Crystal record: CeNiHg (P-62m)

CeNiHg was built from CeCuCd (P-62m) by replacing Cu by Ni, then replacing Cd by Hg.

How was it computed?
The geometry is from r2SCAN (our DFT code, 500 eV cutoff) under symmetry constraints. Values from the hybrid HSE06 (our DFT code), PBEsol (our DFT code) and the machine-learned potential SevenNet-l3i5 follow a separate relaxation.

Computing times, on virtual CPUs of a shared AMD EPYC server
Method | k-points | One run
r2SCAN (our DFT code) | 5×5×8 | 2.4 min on 1 CPU
r2SCAN (VASP) | 5×5×8 | not given
PBEsol (our DFT code) | 5×5×8 | 76 s on 1 CPU
r2SCAN+rVV10 (our DFT code) | 5×5×8 | 95 s on 1 CPU
HSE06 (our DFT code) | 5×5×8 | 2 min on 16 CPUs
SevenNet-l3i5 | n/a | under 1 s on 1 CPU
One run is the wall time to compute the 9-atom cell from scratch, at fixed geometry with those k-points, plus any analysis of its bands, orbitals and charges, which differs between methods.

The properties listed below are for a state with no moment on Ni. HSE06 tends to make a metal's bands too wide and its moments too large, so a GGA is often nearer to measurement. The density of states is a broadened average over interpolated bands, and can be 20% or more from the value at the Fermi level itself.

What does the calculation predict?
Formation energy (eV/atom): r2SCAN gives −0.331, HSE06 gives −0.376, PBEsol gives −0.354, SevenNet-l3i5 gives −0.336
Volume per atom (Å³): r2SCAN gives 20.31, HSE06 gives 19.96, PBEsol gives 19.71, SevenNet-l3i5 gives 20.76
Bulk modulus (GPa): SevenNet-l3i5 gives 72
Density of states at E_F (states/eV per atom): r2SCAN gives 1.39, HSE06 gives 0.75, PBEsol gives 1.68

It has no band gap in r2SCAN, and the states at the Fermi level are mainly Ce f. It has none in HSE06 either.

What is known of its stability?
At 0 K, SevenNet-l3i5 finds no imaginary vibration in a supercell of 18 atoms.

Where are the atoms?
data_CeNiHg
_symmetry_space_group_name_H-M 'P-62m'
_symmetry_Int_Tables_number 189
_cell_length_a 7.431
_cell_length_b 7.431
_cell_length_c 3.821
_cell_angle_alpha 90
_cell_angle_beta 90
_cell_angle_gamma 120
loop_
_atom_site_label
_atom_site_fract_x
_atom_site_fract_y
_atom_site_fract_z
Ni1 0 0 0
Ni2 0.3333 0.6667 0.5
Hg1 0 0.2548 0.5
Ce1 0 0.5929 0